Relaxed structures: Zr2S3Te

In Zr2S3Te, one S atom in 18 (site 2 of 3) was replaced by As, Br or Sb. All runs used one cell of 36 atoms, in which the atoms and the lattice relaxed.

Zr2S3Te (C2/m), relaxed in r2SCAN+rVV10:
{"group": "C2/m", "cell": {"a": 14.169, "b": 3.752, "c": 12.967, "beta": 117.41}, "sites": [["S", "4i", 0.1377, 0.5, 0.4874], ["S", "4i", 0.1382, 0.5, 0.986], ["S", "4i", 0.1389, 0, 0.7347], ["Te", "4i", 0.101, 0, 0.216], ["Zr", "4i", 0.2457, 0, 0.6203], ["Zr", "4i", 0.2473, 0.5, 0.8768]]}

As substituting for S (site 2 of 3) in Zr2S3Te (C2/m), 1 in 18, relaxed in r2SCAN+D3(BJ):
36
Lattice="-7.0887 5.5654 0.1923 7.0887 5.5654 -0.1923 -1.3873 -5.5654 -11.5087" pbc="T T T"
S -3.439 -3.713 -11.307
S -3.433 0 -11.314
S -3.439 3.713 -11.307
Zr 1.506 -1.867 -10.17
Zr 1.506 1.867 -10.17
Zr -5.569 0 -9.957
Te -1.191 -1.854 -9.029
Te -1.191 1.854 -9.029
Te -1.181 5.565 -9.025
S 2.219 0 -8.534
S 2.242 3.702 -8.548
S -4.846 1.863 -8.355
Zr 0.081 0 -7.147
Zr 0.095 3.724 -7.119
Zr -6.994 1.842 -6.926
S 4.875 1.867 -6.081
S -2.221 0 -5.889
S -2.214 3.698 -5.889
S 0.826 1.838 -5.605
As 0.996 5.565 -5.522
S -6.262 3.727 -5.413
Zr 5.621 3.714 -4.556
Zr -1.468 1.851 -4.364
Zr -1.434 5.565 -4.394
S 3.461 3.713 -3.186
S -3.628 1.853 -2.994
S -3.636 5.565 -2.989
Te -0.219 0 -2.474
Te -0.218 3.695 -2.468
Te -0.218 7.435 -2.468
Zr 4.166 5.565 -1.534
Zr -2.921 3.723 -1.374
Zr -2.921 7.408 -1.374
S 2.028 1.852 -0.211
S 2.021 5.565 -0.222
S 2.028 9.279 -0.211

As substituting for S (site 2 of 3) in Zr2S3Te (C2/m), 1 in 18, relaxed in rVV10:
36
Lattice="-7.0915 5.6132 0.2183 7.0915 5.6132 -0.2183 -1.3475 -5.6132 -11.576" pbc="T T T"
S -3.38 -3.746 -11.362
S -3.377 0 -11.371
S -3.38 3.746 -11.362
Zr 1.549 -1.885 -10.236
Zr 1.549 1.885 -10.236
Zr -5.529 0 -9.993
Te -1.183 -1.869 -9.089
Te -1.183 1.869 -9.089
Te -1.174 5.613 -9.087
S 2.277 0 -8.584
S 2.3 3.735 -8.597
S -4.791 1.879 -8.378
Zr 0.126 0 -7.186
Zr 0.134 3.755 -7.156
Zr -6.957 1.858 -6.938
S 4.876 1.882 -6.156
S -2.225 0 -5.936
S -2.216 3.731 -5.938
S 0.868 1.854 -5.626
As 1.056 5.613 -5.529
S -6.224 3.759 -5.408
Zr 5.621 3.748 -4.614
Zr -1.471 1.866 -4.396
Zr -1.435 5.613 -4.427
S 3.446 3.745 -3.23
S -3.646 1.868 -3.012
S -3.656 5.613 -3.01
Te -0.186 0 -2.483
Te -0.188 3.726 -2.473
Te -0.188 7.5 -2.473
Zr 4.167 5.613 -1.556
Zr -2.926 3.756 -1.379
Zr -2.926 7.47 -1.379
S 2.009 1.869 -0.222
S 2.001 5.613 -0.235
S 2.009 9.358 -0.222

As substituting for S (site 2 of 3) in Zr2S3Te (C2/m), 1 in 18, relaxed in r2SCAN+rVV10:
36
Lattice="-7.1129 5.5707 0.1832 7.1129 5.5707 -0.1832 -1.4073 -5.5707 -11.5243" pbc="T T T"
S -3.47 -3.717 -11.324
S -3.463 0 -11.331
S -3.47 3.717 -11.324
Zr 1.495 -1.868 -10.182
Zr 1.495 1.868 -10.182
Zr -5.604 0 -9.977
Te -1.205 -1.856 -9.041
Te -1.205 1.856 -9.041
Te -1.195 5.571 -9.037
S 2.233 3.705 -8.559
S 2.209 0 -8.545
S -4.88 1.865 -8.375
Zr 0.069 0 -7.157
Zr 0.084 3.728 -7.128
Zr -7.029 1.843 -6.945
S 4.888 1.869 -6.079
S -2.232 0 -5.896
S -2.225 3.702 -5.895
S 0.817 1.84 -5.614
As 0.989 5.571 -5.531
S -6.296 3.731 -5.431
Zr 5.636 3.718 -4.553
Zr -1.477 1.853 -4.37
Zr -1.442 5.571 -4.399
S 3.474 3.716 -3.182
S -3.639 1.855 -2.999
S -3.646 5.571 -2.994
Te -0.225 0 -2.477
Te -0.223 3.699 -2.472
Te -0.223 7.443 -2.472
Zr 4.18 5.571 -1.529
Zr -2.93 3.726 -1.377
Zr -2.93 7.415 -1.377
S 2.038 1.854 -0.21
S 2.03 5.571 -0.221
S 2.038 9.288 -0.21

Br substituting for S (site 2 of 3) in Zr2S3Te (C2/m), 1 in 18, relaxed in r2SCAN+D3(BJ):
36
Lattice="-7.0796 5.6124 0.1596 7.0796 5.6124 -0.1596 -1.4394 -5.6124 -11.4999" pbc="T T T"
S -3.454 -3.746 -11.279
S -3.487 0 -11.268
S -3.454 3.746 -11.279
Zr 1.439 -1.856 -10.164
Zr 1.439 1.856 -10.164
Zr -5.683 0 -10.004
Te -1.261 -1.837 -9.033
Te -1.261 1.837 -9.033
Te -1.262 5.612 -8.985
S 2.179 0 -8.544
S 2.145 3.74 -8.541
S -4.934 1.872 -8.382
Zr -0.042 3.64 -7.254
Zr 0.026 0 -7.146
Zr -7.122 1.972 -7.094
S 4.873 1.837 -6.002
S -2.237 0 -5.85
S -2.207 3.775 -5.843
S 0.814 1.877 -5.656
Br 1.042 5.612 -5.574
S -6.265 3.736 -5.496
Zr 5.644 3.737 -4.504
Zr -1.435 1.875 -4.345
Zr -1.548 5.612 -4.234
S 3.474 3.737 -3.125
S -3.605 1.875 -2.966
S -3.646 5.612 -2.944
Te -0.198 0 -2.492
Te -0.207 3.749 -2.485
Te -0.207 7.475 -2.485
Zr 4.21 5.612 -1.534
Zr -2.872 3.72 -1.311
Zr -2.872 7.505 -1.311
S 2.015 1.88 -0.226
S 2.03 5.612 -0.223
S 2.015 9.345 -0.226

Br substituting for S (site 2 of 3) in Zr2S3Te (C2/m), 1 in 18, relaxed in rVV10:
36
Lattice="-7.0733 5.6609 0.192 7.0733 5.6609 -0.192 -1.3871 -5.6609 -11.5697" pbc="T T T"
S -3.378 -3.777 -11.337
S -3.413 0 -11.326
S -3.378 3.777 -11.337
Zr 1.491 -1.872 -10.233
Zr 1.491 1.872 -10.233
Zr -5.625 0 -10.042
Te -1.242 -1.852 -9.095
Te -1.242 1.852 -9.095
Te -1.243 5.661 -9.045
S 2.248 0 -8.598
S 2.214 3.772 -8.596
S -4.859 1.889 -8.405
Zr 0.009 3.667 -7.295
Zr 0.083 0 -7.18
Zr -7.065 1.993 -7.103
S 4.874 1.852 -6.084
S -2.231 0 -5.901
S -2.2 3.809 -5.892
S 0.863 1.892 -5.673
Br 1.101 5.661 -5.595
S -6.21 3.769 -5.482
Zr 5.637 3.768 -4.57
Zr -1.436 1.893 -4.378
Zr -1.555 5.661 -4.261
S 3.452 3.769 -3.174
S -3.621 1.892 -2.982
S -3.666 5.661 -2.958
Te -0.168 0 -2.499
Te -0.175 3.783 -2.494
Te -0.175 7.539 -2.494
Zr 4.202 5.661 -1.571
Zr -2.872 3.75 -1.308
Zr -2.872 7.571 -1.308
S 1.991 1.896 -0.238
S 2.008 5.661 -0.234
S 1.991 9.426 -0.238

Br substituting for S (site 2 of 3) in Zr2S3Te (C2/m), 1 in 18, relaxed in r2SCAN+rVV10:
36
Lattice="-7.098 5.6159 0.1521 7.098 5.6159 -0.1521 -1.4557 -5.6159 -11.5178" pbc="T T T"
S -3.479 -3.748 -11.297
S -3.512 0 -11.285
S -3.479 3.748 -11.297
Zr 1.428 -1.857 -10.178
Zr 1.428 1.857 -10.178
Zr -5.713 0 -10.026
Te -1.274 -1.839 -9.047
Te -1.274 1.839 -9.047
Te -1.276 5.616 -8.999
S 2.169 0 -8.556
S 2.136 3.743 -8.555
S -4.962 1.873 -8.403
Zr -0.053 3.643 -7.265
Zr 0.014 0 -7.159
Zr -7.151 1.973 -7.113
S 4.883 1.839 -6.001
S -2.247 0 -5.857
S -2.215 3.777 -5.849
S 0.808 1.877 -5.665
Br 1.035 5.616 -5.584
S -6.29 3.739 -5.513
Zr 5.66 3.74 -4.504
Zr -1.438 1.876 -4.351
Zr -1.552 5.616 -4.24
S 3.486 3.739 -3.123
S -3.612 1.877 -2.971
S -3.652 5.616 -2.949
Te -0.201 0 -2.496
Te -0.21 3.752 -2.489
Te -0.21 7.48 -2.489
Zr 4.222 5.616 -1.531
Zr -2.878 3.722 -1.314
Zr -2.878 7.51 -1.314
S 2.023 1.881 -0.226
S 2.038 5.616 -0.224
S 2.023 9.351 -0.226

Sb substituting for S (site 2 of 3) in Zr2S3Te (C2/m), 1 in 18, relaxed in r2SCAN+D3(BJ):
36
Lattice="-7.1114 5.5854 0.1777 7.1114 5.5854 -0.1777 -1.4155 -5.5854 -11.5101" pbc="T T T"
S -3.469 -3.722 -11.306
S -3.479 0 -11.316
S -3.469 3.722 -11.306
Zr 1.482 -1.875 -10.176
Zr 1.482 1.875 -10.176
Zr -5.632 0 -9.969
Te -1.218 -1.84 -9.039
Te -1.218 1.84 -9.039
Te -1.219 5.585 -9.03
S 2.209 3.716 -8.557
S 2.198 0 -8.544
S -4.902 1.869 -8.379
Zr 0.03 3.701 -7.164
Zr 0.067 0 -7.146
Zr -7.081 1.885 -6.986
S 4.878 1.878 -6.068
S -2.224 0 -5.881
S -2.234 3.708 -5.89
S 0.811 1.856 -5.622
S -6.3 3.729 -5.445
Sb 1.214 5.585 -5.392
Zr 5.643 3.733 -4.526
Zr -1.544 5.585 -4.374
Zr -1.468 1.852 -4.349
S 3.484 3.728 -3.165
S -3.627 1.857 -2.988
S -3.681 5.585 -2.97
Te -0.22 0 -2.483
Te -0.233 3.722 -2.494
Te -0.233 7.449 -2.494
Zr 4.204 5.585 -1.514
Zr -2.921 3.733 -1.368
Zr -2.921 7.437 -1.368
S 2.034 1.864 -0.215
S 2.042 5.585 -0.232
S 2.034 9.307 -0.215

Sb substituting for S (site 2 of 3) in Zr2S3Te (C2/m), 1 in 18, relaxed in rVV10:
36
Lattice="-7.114 5.6328 0.2004 7.114 5.6328 -0.2004 -1.3811 -5.6328 -11.5813" pbc="T T T"
S -3.415 -3.752 -11.364
S -3.429 0 -11.378
S -3.415 3.752 -11.364
Zr 1.514 -1.893 -10.246
Zr 1.514 1.893 -10.246
Zr -5.599 0 -10.01
Te -1.219 -1.855 -9.103
Te -1.219 1.855 -9.103
Te -1.219 5.633 -9.095
S 2.249 0 -8.599
S 2.261 3.749 -8.61
S -4.853 1.884 -8.409
Zr 0.106 0 -7.19
Zr 0.06 3.73 -7.206
Zr -7.054 1.903 -7.006
S 4.875 1.894 -6.137
S -2.23 0 -5.924
S -2.239 3.739 -5.936
S 0.852 1.871 -5.65
S -6.262 3.762 -5.449
Sb 1.27 5.633 -5.41
Zr 5.649 3.767 -4.579
Zr -1.465 1.866 -4.379
Zr -1.55 5.633 -4.408
S 3.474 3.762 -3.206
S -3.64 1.871 -3.005
S -3.701 5.633 -2.993
Te -0.182 0 -2.49
Te -0.2 3.755 -2.498
Te -0.2 7.511 -2.498
Zr 4.209 5.633 -1.529
Zr -2.926 3.766 -1.372
Zr -2.926 7.5 -1.372
S 2.013 1.879 -0.226
S 2.023 5.633 -0.246
S 2.013 9.387 -0.226

Sb substituting for S (site 2 of 3) in Zr2S3Te (C2/m), 1 in 18, relaxed in r2SCAN+rVV10:
36
Lattice="-7.1338 5.5891 0.171 7.1338 5.5891 -0.171 -1.4312 -5.5891 -11.5294" pbc="T T T"
S -3.495 -3.726 -11.327
S -3.505 0 -11.335
S -3.495 3.726 -11.327
Zr 1.474 -1.876 -10.193
Zr 1.474 1.876 -10.193
Zr -5.662 0 -9.991
Te -1.229 -1.841 -9.054
Te -1.229 1.841 -9.054
Te -1.23 5.589 -9.045
S 2.19 0 -8.558
S 2.203 3.718 -8.572
S -4.931 1.871 -8.401
Zr 0.058 0 -7.157
Zr 0.023 3.704 -7.175
Zr -7.11 1.885 -7.004
S 4.894 1.878 -6.068
S -2.232 0 -5.89
S -2.24 3.711 -5.897
S 0.805 1.858 -5.633
S -6.328 3.731 -5.462
Sb 1.21 5.589 -5.404
Zr 5.658 3.736 -4.526
Zr -1.476 1.853 -4.355
Zr -1.547 5.589 -4.378
S 3.497 3.73 -3.165
S -3.637 1.86 -2.994
S -3.688 5.589 -2.976
Te -0.226 0 -2.487
Te -0.237 3.722 -2.496
Te -0.237 7.456 -2.496
Zr 4.214 5.589 -1.512
Zr -2.929 3.736 -1.371
Zr -2.929 7.442 -1.371
S 2.043 1.865 -0.214
S 2.049 5.589 -0.233
S 2.043 9.314 -0.214
